Monoclinic Zr2NbCN2 from first principles

Zr2NbCN2 was built from Ta2NbCN2 (Pm; itself made from TaN by substitution) by replacing Ta by Zr, then rearranging the C and N atoms into a pattern of space group Cm.

Method
PBEsol: plane-wave DFT, gave the structure
MACE-MPA-0: machine-learned potential, relaxed for itself
r2SCAN: meta-GGA DFT, relaxed for itself

Computing times, on virtual CPUs of a shared Intel Xeon (Granite Rapids) server
Method | k-points | One run
PBEsol | 7×7×7 | 3.4 min on 2 CPUs
r2SCAN | 7×7×7 | 3.2 min on 2 CPUs
MACE-MPA-0 | n/a | under 1 s on 1 CPU
One run is the wall time to compute the 12-atom cell from scratch, at fixed geometry with those k-points, plus any analysis of its bands, orbitals and charges, which differs between methods.

The density of states is a broadened average over interpolated bands, and can be 20% or more from the value at the Fermi level itself. The formation energy's elemental references include diamond-cubic C. A review of the runs doubts the density of states, as the average over energy may be far from the value at the Fermi level itself, and can even change the other way.

Structure
The crystal is monoclinic (Cm). Its primitive cell in extended XYZ format, in Å:
12
Lattice="-2.7126 0 -4.7814 0 5.9921 0 2.5757 -2.996 -4.6984" pbc="T T T"
C -1.187 2.996 -7.368
C -0.566 0 -4.809
N -1.094 0 -7.591
N -0.479 2.996 -4.757
N 1.481 2.996 -6.592
N 1.418 0 -6.669
Nb -0.087 -1.482 -6.318
Nb -0.087 1.482 -6.318
Zr 2.434 2.996 -4.717
Zr 0.01 2.996 -0.093
Zr -0.045 1.488 -3.173
Zr -0.045 4.504 -3.173

Properties
Method | Formation energy (eV/atom) | Volume per atom (Å³) | Bulk modulus (GPa) | Density of states within 0.4 eV of E_F (states/eV per atom)
PBEsol | −1.041 | 12.51 | n/a | 0.48
MACE-MPA-0 | −0.922 | 12.85 | 234 | n/a
r2SCAN | −1.090 | 12.82 | n/a | 0.45

It has no band gap in PBEsol, and the states at the Fermi level are mainly Zr d and Nb d.

Stability
At 0 K, MACE-MPA-0 finds no imaginary vibration at the zone centre. In PBEsol another ordering, of space group Cm, lies 8 meV/atom lower.